Relaxed structures: ZrMnIr

Biaxial strain was applied to ZrMnIr in the (001) plane. Positive strain is tensile. Indices refer to the conventional cell of the ordered crystal (Imma). The atoms and the rest of the lattice relaxed, so that the only stress is the imposed one.

ZrMnIr (Imma), spin-polarized, relaxed in PBEsol (VASP):
{"group": "Imma", "cell": {"a": 4.863, "b": 5.305, "c": 7.185}, "sites": [["Ir", "4a", 0, 0, 0], ["Mn", "4c", 0.25, 0.25, 0.25], ["Zr", "4e", 0, 0.25, 0.6219]]}

ZrMnIr (Imma), -0.75% biaxial strain in the (001) plane, spin-polarized, relaxed in PBEsol (VASP):
{"group": "Imma", "cell": {"a": 4.827, "b": 5.266, "c": 7.233}, "sites": [["Ir", "4a", 0, 0, 0], ["Mn", "4c", 0.25, 0.25, 0.25], ["Zr", "4e", 0, 0.25, 0.6222]]}

ZrMnIr (Imma), +0.75% biaxial strain in the (001) plane, spin-polarized, relaxed in PBEsol (VASP):
{"group": "Imma", "cell": {"a": 4.9, "b": 5.345, "c": 7.137}, "sites": [["Ir", "4a", 0, 0, 0], ["Mn", "4c", 0.25, 0.25, 0.25], ["Zr", "4e", 0, 0.25, 0.6218]]}

ZrMnIr (Imma), +1.5% biaxial strain in the (001) plane, spin-polarized, relaxed in PBEsol (VASP):
{"group": "Imma", "cell": {"a": 4.936, "b": 5.385, "c": 7.091}, "sites": [["Ir", "4a", 0, 0, 0], ["Mn", "4d", 0.25, 0.25, 0.75], ["Zr", "4e", 0, 0.25, 0.3783]]}

ZrMnIr (Imma), +1.5% biaxial strain in the (001) plane, other dimensions held, spin-polarized, relaxed in PBEsol (VASP):
{"group": "Imma", "cell": {"a": 4.936, "b": 5.385, "c": 7.185}, "sites": [["Ir", "4a", 0, 0, 0], ["Mn", "4d", 0.25, 0.25, 0.75], ["Zr", "4e", 0, 0.25, 0.3782]]}
